CaEu2Ga3Si3 (P63/mmc)

The starting structure is that of CaAlSi (P63/mmc), with the Ca on one of its sites replaced by Eu, and Al replaced by Ga.

Method
VASP relaxed the atoms and the lattice in PBE+U, with PBE PAW potentials (Si, Ca_pv, Ga_d, Eu), a 520 eV cutoff, Gaussian smearing of 0.1 eV, U = 6 eV on Eu f and 7×7×1 k-points along the computed cell's own vectors. The spins are collinear and spin–orbit coupling is left out, so no moment has an orbital part. An atom's moment is the part within a sphere round it, so the atoms' moments needn't add up to the cell's. In a test, a search of spin orders like the one below ended with antiparallel spins for three in four known antiferromagnets, and with parallel ones for seven in eight ferromagnets.

Computing times, on virtual CPUs of a shared Intel Xeon server
Method | k-points | Work | Runs | Total CPU time
PBE+U (VASP) | 7×7×1 | 1 cell of 18 atoms, relaxed | 6 | 7 h
A total includes any relaxation, mostly from another method's geometry, and further runs for band edges, spin states, other properties or references, whose cells and meshes can differ.

The PBE+U formation energy is against the pure elements, each relaxed by the same method, and has no fitted corrections. In a test on known compounds, such values lay typically 0.05 eV per atom from measured enthalpies, and over 0.18 in one case of ten. It doesn't show whether the crystal is stable against other compounds.

Structure
The crystal is hexagonal, P63/mmc (No. 194), with a = 4.179 Å, c = 27.166 Å. These and the sites are of the conventional cell, and the computed one has 18 atoms.

Element | Site | Position | Spin moment in PBE+U (μB)
Si | 4f | 2/3, 1/3, 0.0758 | −0.01
Si | 2d | 2/3, 1/3, 1/4 | −0.02
Ca | 2a | 0, 0, 0 | 0.00
Ga | 4f | 1/3, 2/3, 0.0873 | 0.00
Ga | 2c | 1/3, 2/3, 1/4 | 0.00
Eu | 4e | 0, 0, 0.1655 | 6.72

Results
Net spin moment of the 18-atom cell: PBE+U gives 28.52 μB
Formation energy: PBE+U gives −0.485 eV/atom
Volume: PBE+U gives 22.82 Å³ per atom

In PBE+U the state given has parallel spins, and no gap or one of under 0.1 eV. Its spins started with sizes of 7 μB on Eu. The crystal was first relaxed from a start with parallel spins, and two other patterns of signs were then tried at that geometry. The first state is the one given. The nearest other had antiparallel spins that cancel, and lay within 1 meV per atom of Eu of it, above or below. So small a difference leaves the true order open. The relaxation kept the symmetry of the atoms and their starting spins. Any distortions of under 0.02 Å were then averaged out.